Relaxed structures: LuGe2TaO8

One point defect at a time was put into LuGe2TaO8: O vacancy (site 2 of 2); Ge vacancy (site 1 of 2); Ge vacancy (site 2 of 2). The perfect cell has 24 atoms. Its lattice was held, and the atoms relaxed.

A neutral O vacancy (site 2 of 2) in LuGe2TaO8 (I-4), 24-atom cell, relaxed in HSE06:
23
Lattice="-2.4207 -2.4207 5.3065 -2.4207 -2.4207 -5.3065 4.8415 -4.8415 0" pbc="T T T"
O 1.046 -6.401 -4.547
O -1.14 -3.29 -4.519
Lu 0.012 -7.188 -2.597
Ge 2.395 -4.819 -2.629
O -1.705 -3.498 -1.781
O 1.639 -6.083 -1.658
O 0.891 -8.385 -0.796
O -0.917 -6.168 -0.753
O 0.919 -3.513 -0.757
O -0.895 -1.335 -0.808
Ge 4.808 -4.842 -0.021
Ta -2.305 -2.589 -0.024
Ge 0.264 -5.027 0.195
O -1.301 -3.988 0.709
O 1.275 -7.919 1.671
O -1.328 -6.51 1.749
O 1.28 -3.165 1.75
O -1.352 -1.637 1.683
Lu -2.425 -4.838 2.642
Ge -0.035 -2.397 2.622
O 0.79 -5.95 3.543
O -0.802 -3.674 3.555
Ta -0.013 -4.814 5.276

A neutral O vacancy (site 2 of 2) in LuGe2TaO8 (I-4), 24-atom cell, relaxed in PBEsol:
23
Lattice="-2.4228 -2.4228 5.2858 -2.4228 -2.4228 -5.2858 4.8456 -4.8456 0" pbc="T T T"
O 1.039 -6.404 -4.514
O -1.14 -3.301 -4.482
Lu 0.017 -7.194 -2.588
Ge 2.394 -4.825 -2.609
O -1.691 -3.491 -1.775
O 1.62 -6.09 -1.629
O 0.899 -8.387 -0.81
O -0.922 -6.174 -0.767
O 0.924 -3.515 -0.775
O -0.902 -1.339 -0.823
Ge 4.813 -4.845 -0.022
Ta -2.308 -2.588 -0.019
Ge 0.278 -5.043 0.206
O -1.302 -3.994 0.723
O 1.275 -7.942 1.661
O -1.33 -6.502 1.735
O 1.283 -3.188 1.734
O -1.362 -1.622 1.669
Lu -2.425 -4.839 2.629
Ge -0.035 -2.396 2.61
O 0.81 -5.952 3.533
O -0.82 -3.675 3.55
Ta -0.013 -4.816 5.252

A neutral O vacancy (site 2 of 2) in LuGe2TaO8 (I-4), 24-atom cell, relaxed in r2SCAN:
23
Lattice="-2.4222 -2.4222 5.306 -2.4222 -2.4222 -5.306 4.8445 -4.8445 0" pbc="T T T"
O 1.044 -6.407 -4.543
O -1.139 -3.29 -4.514
Lu 0.014 -7.192 -2.6
Ge 2.396 -4.823 -2.628
O -1.698 -3.501 -1.782
O 1.635 -6.089 -1.659
O 0.89 -8.387 -0.802
O -0.915 -6.17 -0.758
O 0.915 -3.516 -0.762
O -0.893 -1.337 -0.811
Ge 4.811 -4.843 -0.021
Ta -2.307 -2.589 -0.023
Ge 0.268 -5.032 0.198
O -1.301 -3.994 0.716
O 1.275 -7.933 1.674
O -1.355 -1.632 1.686
O -1.33 -6.509 1.752
O 1.281 -3.172 1.752
Lu -2.428 -4.84 2.641
Ge -0.036 -2.398 2.622
O 0.797 -5.954 3.539
O -0.809 -3.677 3.553
Ta -0.013 -4.815 5.275

A neutral Ge vacancy (site 1 of 2) in LuGe2TaO8 (I-4), 24-atom cell, spin-polarized, relaxed in HSE06:
23
Lattice="-2.4207 -2.4207 5.3065 -2.4207 -2.4207 -5.3065 4.8415 -4.8415 0" pbc="T T T"
O 1.077 -6.252 -4.553
O -1.077 -3.431 -4.553
Lu 0.044 -7.196 -2.659
Lu -0.044 -2.487 -2.659
O 1.778 -6.095 -1.683
O -1.778 -3.588 -1.683
O 0.988 -8.315 -0.765
O -0.868 -6.124 -0.829
O 0.868 -3.559 -0.829
O -0.988 -1.368 -0.765
Ge 0 -4.841 0.011
Ta -2.421 -2.421 0.09
O 1.294 -5.703 0.837
O -1.294 -3.98 0.837
O -1.258 -6.615 1.701
O 1.258 -3.068 1.701
O 1.347 -8.043 1.751
O -1.347 -1.64 1.751
Ge 0.095 -7.237 2.655
Ge -0.095 -2.446 2.655
O 0.788 -5.906 3.543
O -0.788 -3.777 3.543
Ta 0 -4.841 5.206

A neutral Ge vacancy (site 1 of 2) in LuGe2TaO8 (I-4), 24-atom cell, spin-polarized, relaxed in PBEsol:
23
Lattice="-2.4228 -2.4228 5.2858 -2.4228 -2.4228 -5.2858 4.8456 -4.8456 0" pbc="T T T"
O 1.05 -6.243 -4.51
O -1.05 -3.448 -4.51
Lu 0.064 -7.199 -2.649
Lu -0.064 -2.493 -2.649
O 1.753 -6.073 -1.679
O -1.753 -3.619 -1.679
O 1.005 -8.287 -0.801
O -0.873 -6.129 -0.842
O 0.873 -3.562 -0.842
O -1.005 -1.405 -0.801
Ge 0 -4.846 0.015
Ta -2.423 -2.423 0.063
O 1.294 -5.717 0.86
O -1.294 -3.974 0.86
O 1.352 -8.071 1.734
O -1.25 -6.579 1.704
O 1.25 -3.112 1.704
O -1.352 -1.62 1.734
Ge 0.119 -7.226 2.642
Ge -0.119 -2.465 2.642
O 0.82 -5.896 3.537
O -0.82 -3.795 3.537
Ta 0 -4.846 5.216

A neutral Ge vacancy (site 1 of 2) in LuGe2TaO8 (I-4), 24-atom cell, spin-polarized, relaxed in r2SCAN:
23
Lattice="-2.4222 -2.4222 5.306 -2.4222 -2.4222 -5.306 4.8445 -4.8445 0" pbc="T T T"
O 1.069 -6.257 -4.55
O -1.069 -3.432 -4.55
Lu 0.05 -7.201 -2.659
Lu -0.05 -2.488 -2.659
O 1.768 -6.093 -1.69
O -1.768 -3.596 -1.69
O 0.988 -8.31 -0.77
O -0.866 -6.129 -0.834
O 0.866 -3.56 -0.834
O -0.988 -1.379 -0.77
Ge 0 -4.844 0.012
Ta -2.422 -2.422 0.083
O 1.297 -5.705 0.843
O -1.297 -3.984 0.843
O -1.256 -6.603 1.709
O 1.256 -3.086 1.709
O 1.346 -8.056 1.753
O -1.346 -1.633 1.753
Ge 0.1 -7.238 2.655
Ge -0.1 -2.451 2.655
O 0.8 -5.908 3.541
O -0.8 -3.781 3.541
Ta 0 -4.844 5.214

A neutral Ge vacancy (site 2 of 2) in LuGe2TaO8 (I-4), 24-atom cell, spin-polarized, relaxed in HSE06:
23
Lattice="-2.4207 -2.4207 5.3065 -2.4207 -2.4207 -5.3065 4.8415 -4.8415 0" pbc="T T T"
O 1.194 -6.457 -4.495
O -1.066 -3.364 -4.478
Ge 2.421 -4.841 -2.654
Lu 0 -7.262 -2.612
O 1.675 -6.134 -1.71
O -1.604 -3.454 -1.559
O 0.929 -8.356 -0.798
O -0.929 -6.168 -0.798
O 0.828 -3.578 -0.839
O -0.828 -1.264 -0.839
Ta 2.402 -7.196 -0.006
Ge -4.738 -4.863 -0.005
Ge -0.104 -4.82 -0.005
Ta 2.44 -2.487 -0.006
O 1.227 -5.646 0.812
O -1.355 -3.899 0.828
O 1.367 -3.248 1.571
O -1.367 -1.594 1.571
O 1.302 -7.988 1.714
O -1.302 -6.536 1.714
Lu -2.421 -4.841 2.599
O 0.746 -5.97 3.597
O -0.816 -3.809 3.747

A neutral Ge vacancy (site 2 of 2) in LuGe2TaO8 (I-4), 24-atom cell, spin-polarized, relaxed in PBEsol:
23
Lattice="-2.4228 -2.4228 5.2858 -2.4228 -2.4228 -5.2858 4.8456 -4.8456 0" pbc="T T T"
O 1.254 -6.434 -4.475
O -1.07 -3.365 -4.376
Lu 0 -2.423 -2.638
O 1.672 -6.153 -1.715
O -1.546 -3.45 -1.465
O 0.844 -3.637 -0.883
O -0.844 -1.208 -0.883
O 0.956 -8.357 -0.833
O -0.956 -6.18 -0.833
Ta 2.441 -7.188 -0.001
Ge -4.69 -4.874 -0.02
Ge -0.155 -4.817 -0.02
Ta 2.404 -2.504 -0.001
O 1.169 -5.68 0.811
O -1.353 -3.904 0.91
O 1.411 -3.294 1.516
O -1.411 -1.551 1.516
O 1.312 -8.014 1.691
O -1.312 -6.522 1.691
Ge 0 -7.268 2.628
Lu 2.423 -4.846 2.631
O 0.751 -5.961 3.571
O -0.877 -3.819 3.821

A neutral Ge vacancy (site 2 of 2) in LuGe2TaO8 (I-4), 24-atom cell, spin-polarized, relaxed in r2SCAN:
23
Lattice="-2.4222 -2.4222 5.306 -2.4222 -2.4222 -5.306 4.8445 -4.8445 0" pbc="T T T"
O 1.205 -6.463 -4.49
O -1.066 -3.361 -4.457
Lu 0 -7.267 -2.626
O 1.67 -6.136 -1.713
O -1.597 -3.448 -1.549
O 0.82 -3.591 -0.851
O -0.82 -1.253 -0.851
O 0.934 -8.359 -0.809
O -0.934 -6.175 -0.809
Ta 2.418 -7.197 -0.007
Ge -4.729 -4.864 -0.006
Ge -0.116 -4.825 -0.006
Ta 2.426 -2.492 -0.007
O 1.217 -5.649 0.816
O -1.357 -3.906 0.849
O 1.378 -3.257 1.565
O -1.378 -1.587 1.565
O 1.301 -8.003 1.712
O -1.301 -6.53 1.712
Ge 0 -7.267 2.648
Lu -2.422 -4.844 2.615
O 0.752 -5.976 3.593
O -0.825 -3.819 3.757
